Trigonal Li3LaCSe from first principles

This crystal was modelled from Li3LaCS (P3m1; itself made from Li3LaAs2 by substitution) by replacing S by Se.

How was it computed?
PBE: plane-wave DFT (GPAW), gave the structure
HSE06@PBE: hybrid DFT (GPAW), at the PBE geometry
SevenNet-0: machine-learned potential, relaxed for itself
r2SCAN: meta-GGA DFT (VASP), at the PBE geometry

Computing times, on virtual CPUs of a shared server
Method | k-points | One run
PBE (GPAW) | 7×7×4 | 50 s on 2 CPUs
r2SCAN (VASP) | 7×7×4 | not given
HSE06@PBE (GPAW) | 4×4×2 | 49 s on 1 CPU
SevenNet-0 | n/a | under 1 s on 1 CPU
One run is the wall time to compute the 6-atom cell from scratch, at fixed geometry with those k-points, plus any analysis of its bands, orbitals and charges, which differs between methods.

The formation energy's elemental references include diamond-cubic C. In PBE, the conduction edge lies off the points of symmetry and was only roughly located, which at times puts the electron mass 10% or more off.

Where are the atoms?
The crystal is trigonal (P3m1). Its primitive cell in extended XYZ format, in Å:
6
Lattice="2.0211 3.5006 0 2.0211 -3.5006 0 0 0 -6.8187" pbc="T T T"
Li 2.021 -1.167 -3.589
Li 0 0 -2.391
Li 2.021 1.167 -3.906
C 2.021 1.167 -1.718
Se 0 0 -4.965
La 2.021 -1.167 -0.477

What does the calculation predict?
Property | Method and value
Band gap (eV) | PBE gives 1.64, HSE06@PBE gives 2.63, r2SCAN gives 1.97
Formation energy (eV/atom) | PBE gives −0.578, SevenNet-0 gives −0.546
Volume per atom (Å³) | PBE gives 16.08, SevenNet-0 gives 16.02
Bulk modulus (GPa) | PBE gives 51, SevenNet-0 gives 57
Harmonic-mean electron mass (m_e) | PBE gives 0.746, r2SCAN gives 0.811
Harmonic-mean hole mass (m_e) | PBE gives 1.12, r2SCAN gives 1.23
Shear modulus (GPa) | PBE gives 38, SevenNet-0 gives 36
Debye temperature from elasticity (K) | PBE gives 388, SevenNet-0 gives 378
Highest TO phonon at Γ (cm⁻¹) | PBE gives 498, SevenNet-0 gives 575

In PBE the gap is indirect; the conduction edge is mainly La d and La f.

What is known of its stability?
At 0 K, PBE finds no imaginary vibration at the zone centre.